FeV2P2O10 (P21/c)

The starting structure is that of CoV2P2O10 (P21/c), with Co replaced by Fe.

Method
VASP relaxed the atoms and the lattice in PBE+U, with PBE PAW potentials (O, P, V_pv, Fe_pv), a 520 eV cutoff, Gaussian smearing of 0.05 eV, U = 3.25 eV on V d, U = 5.3 eV on Fe d and 4×3×3 k-points along the computed cell's own vectors. r2SCAN was run once at that geometry, with no U, from the same starting spins. The spins are collinear and spin–orbit coupling is left out, so no moment has an orbital part. An atom's moment is the part within a sphere round it, so the atoms' moments needn't add up to the cell's. In a test, such moments on V to Ni lay typically 0.2 to 0.4 μB from measured ordered moments. In a test, a search of spin orders like the one below ended with antiparallel spins for three in four known antiferromagnets, and with parallel ones for seven in eight ferromagnets.

Computing times, on virtual CPUs of a shared server
Method | k-points | Work | Runs | Total CPU time
PBE+U (VASP) | 4×3×3 | 1 cell of 30 atoms, relaxed | 5 | 19 h
r2SCAN (VASP) | 4×3×3 | 1 cell of 30 atoms, fixed geometry | 1 | 2.6 h
A total includes any relaxation, mostly from another method's geometry, and further runs for band edges, spin states, other properties or references, whose cells and meshes can differ.

The PBE+U formation energy is against the pure elements, each relaxed by the same method but with no U on V or Fe. It includes the fitted corrections of Wang et al. (2021) that the Materials Project uses: −0.687 eV for each O, −1.700 eV for each V and −2.256 eV for each Fe. In a test on known compounds, such values lay typically 0.05 eV per atom from measured enthalpies, and over 0.18 in one case of ten. It doesn't show whether the crystal is stable against other compounds.

Results
Net spin moment of the 30-atom cell: PBE+U gives 12.00 μB, r2SCAN gives 12.00 μB
Formation energy: PBE+U gives −2.521 eV/atom
Volume: PBE+U gives 11.95 Å³ per atom

In PBE+U the state given has parallel spins, and a gap at the computed k-points. Its spins started with sizes of 3 μB on V and 5 μB on Fe. The crystal was first relaxed from a start with parallel spins, and two other patterns of signs were then tried at that geometry. The first state is the one given. The nearest other had antiparallel spins that cancel, and lay 14 meV per atom of Fe or V above it. An order that wasn't tried may lie lower. The relaxation kept the symmetry of the atoms and their starting spins. Any distortions of under 0.02 Å were then averaged out.

Structure
The crystal is monoclinic (P21/c). Its 30-atom cell in fractional coordinates:
a, b, c = 6.449, 7.478, 7.434 Å; α, β, γ = 90°, 90.25°, 90°
O 0.061 0.7492 0.1231
O 0.4433 0.76 0.6428
O 0.2559 0.5091 0.9517
O 0.773 0.5068 0.7086
O 0.7441 0.4909 0.0483
O 0.5567 0.24 0.3572
O 0.2559 0.9909 0.4517
O 0.7653 0.668 0.3887
O 0.4433 0.74 0.1428
O 0.939 0.2508 0.8769
O 0.2347 0.332 0.6113
O 0.227 0.0068 0.7914
O 0.7653 0.832 0.8887
O 0.7441 0.0091 0.5483
O 0.5567 0.26 0.8572
O 0.773 0.9932 0.2086
O 0.227 0.4932 0.2914
O 0.939 0.2492 0.3769
O 0.2347 0.168 0.1113
O 0.061 0.7508 0.6231
P 0.749 0.1196 0.3744
P 0.251 0.6196 0.1256
P 0.749 0.3804 0.8744
P 0.251 0.8804 0.6256
V 0.7413 0.7214 0.1648
V 0.2587 0.2786 0.8352
V 0.7413 0.7786 0.6648
V 0.2587 0.2214 0.3352
Fe 0 0 0
Fe 0 0.5 0.5

Spin moments in μB, in the same order of atoms:
PBE+U: 0.01 0.00 0.00 0.02 0.00 0.00 0.00 −0.09 0.00 0.01 −0.09 0.02 −0.09 0.00 0.00 0.02 0.02 0.01 −0.09 0.01 0.01 0.01 0.01 0.01 1.09 1.09 1.09 1.09 3.74 3.74
r2SCAN: 0.03 0.01 0.01 0.04 0.01 0.01 0.01 −0.10 0.01 0.03 −0.10 0.04 −0.10 0.01 0.01 0.04 0.04 0.03 −0.10 0.03 0.01 0.01 0.01 0.01 1.07 1.07 1.07 1.07 3.64 3.64